Relaxed structures: Na2Re2AsP

In strained Na2Re2AsP, one P atom in 4 was replaced by S, Se or Te. All runs used one cell of 24 atoms, in which the atoms and the lattice normal to the strained plane relaxed.

S substituting for P in Na2Re2AsP (P4mm), under +3% of biaxial strain in the (001) plane, 1 in 4, relaxed in PBE (GPAW):
{"group": "I4mm", "cell": {"a": 8.171, "c": 14.035}, "sites": [["As", "8c", 0.25, 0.25, 0.3947], ["Na", "2a", 0, 0, 0.3235], ["Na", "2a", 0, 0, 0.822], ["Na", "4b", 0, 0.5, 0.3208], ["Na", "8c", 0.2448, 0.2448, 0.6775], ["P", "2a", 0, 0, 0.5966], ["P", "4b", 0, 0.5, 0.1015], ["Re", "8d", 0, 0.2548, 0.5036], ["Re", "8d", 0, 0.2549, 0.0045], ["S", "2a", 0, 0, 0.0923]]}

Se substituting for P in Na2Re2AsP (P4mm), under +3% of biaxial strain in the (001) plane, 1 in 4, relaxed in PBE (GPAW):
{"group": "I4mm", "cell": {"a": 8.171, "c": 14.12}, "sites": [["As", "8c", 0.2491, 0.2491, 0.8943], ["Na", "2a", 0, 0, 0.3268], ["Na", "2a", 0, 0, 0.8244], ["Na", "4b", 0, 0.5, 0.3197], ["Na", "8c", 0.2396, 0.2396, 0.677], ["P", "2a", 0, 0, 0.5935], ["P", "4b", 0, 0.5, 0.102], ["Re", "8d", 0, 0.2572, 0.5023], ["Re", "8d", 0, 0.2607, 0.0037], ["Se", "2a", 0, 0, 0.1029]]}

Te substituting for P in Na2Re2AsP (P4mm), under +3% of biaxial strain in the (001) plane, 1 in 4, relaxed in PBE (GPAW):
{"group": "I4mm", "cell": {"a": 8.171, "c": 14.299}, "sites": [["As", "8c", 0.2486, 0.2486, 0.8936], ["Na", "2a", 0, 0, 0.3325], ["Na", "2a", 0, 0, 0.8291], ["Na", "4b", 0, 0.5, 0.3188], ["Na", "8c", 0.2329, 0.2329, 0.6765], ["P", "2a", 0, 0, 0.5896], ["P", "4b", 0, 0.5, 0.1024], ["Re", "8d", 0, 0.2604, 0.5012], ["Re", "8d", 0, 0.2675, 0.0024], ["Te", "2a", 0, 0, 0.1118]]}
